Relaxed structures: SrAg5

In SrAg5, every Ag atom was replaced by Cu or Au. Each began in the structure of SrAg5, and the atoms and the lattice relaxed within its symmetry.

SrAg5 (P6/mmm), relaxed in PBEsol (VASP):
{"group": "P6/mmm", "cell": {"a": 5.618, "c": 4.574}, "sites": [["Ag", "2c", "1/3", "2/3", 0], ["Ag", "3g", 0, 0.5, 0.5], ["Sr", "1a", 0, 0, 0]]}

SrAg5 (P6/mmm), relaxed in RPBE (GPAW):
{"group": "P6/mmm", "cell": {"a": 5.847, "c": 4.739}, "sites": [["Ag", "2c", "1/3", "2/3", 0], ["Ag", "3g", 0, 0.5, 0.5], ["Sr", "1a", 0, 0, 0]]}

SrAg5 (P6/mmm), relaxed in MS2 (VASP):
{"group": "P6/mmm", "cell": {"a": 5.659, "c": 4.59}, "sites": [["Ag", "2c", "1/3", "2/3", 0], ["Ag", "3g", 0, 0.5, 0.5], ["Sr", "1a", 0, 0, 0]]}

SrAg5 (P6/mmm), relaxed in AM05 (SIESTA):
{"group": "P6/mmm", "cell": {"a": 5.642, "c": 4.597}, "sites": [["Ag", "2c", "1/3", "2/3", 0], ["Ag", "3g", 0, 0.5, 0.5], ["Sr", "1a", 0, 0, 0]]}

SrCu5 (P6/mmm), relaxed in PBEsol (VASP):
{"group": "P6/mmm", "cell": {"a": 5.169, "c": 3.99}, "sites": [["Cu", "2c", "1/3", "2/3", 0], ["Cu", "3g", 0, 0.5, 0.5], ["Sr", "1a", 0, 0, 0]]}

SrCu5 (P6/mmm), relaxed in RPBE (GPAW):
{"group": "P6/mmm", "cell": {"a": 5.381, "c": 4.103}, "sites": [["Cu", "2c", "1/3", "2/3", 0], ["Cu", "3g", 0, 0.5, 0.5], ["Sr", "1a", 0, 0, 0]]}

SrAu5 (P6/mmm), relaxed in RPBE (GPAW):
{"group": "P6/mmm", "cell": {"a": 5.788, "c": 4.738}, "sites": [["Au", "2c", "1/3", "2/3", 0], ["Au", "3g", 0, 0.5, 0.5], ["Sr", "1a", 0, 0, 0]]}

SrAu5 (P6/mmm), relaxed in MS2 (VASP):
{"group": "P6/mmm", "cell": {"a": 5.595, "c": 4.576}, "sites": [["Au", "2c", "1/3", "2/3", 0], ["Au", "3g", 0, 0.5, 0.5], ["Sr", "1a", 0, 0, 0]]}

SrAu5 (P6/mmm), relaxed in AM05 (SIESTA):
{"group": "P6/mmm", "cell": {"a": 5.62, "c": 4.622}, "sites": [["Au", "2c", "1/3", "2/3", 0], ["Au", "3g", 0, 0.5, 0.5], ["Sr", "1a", 0, 0, 0]]}
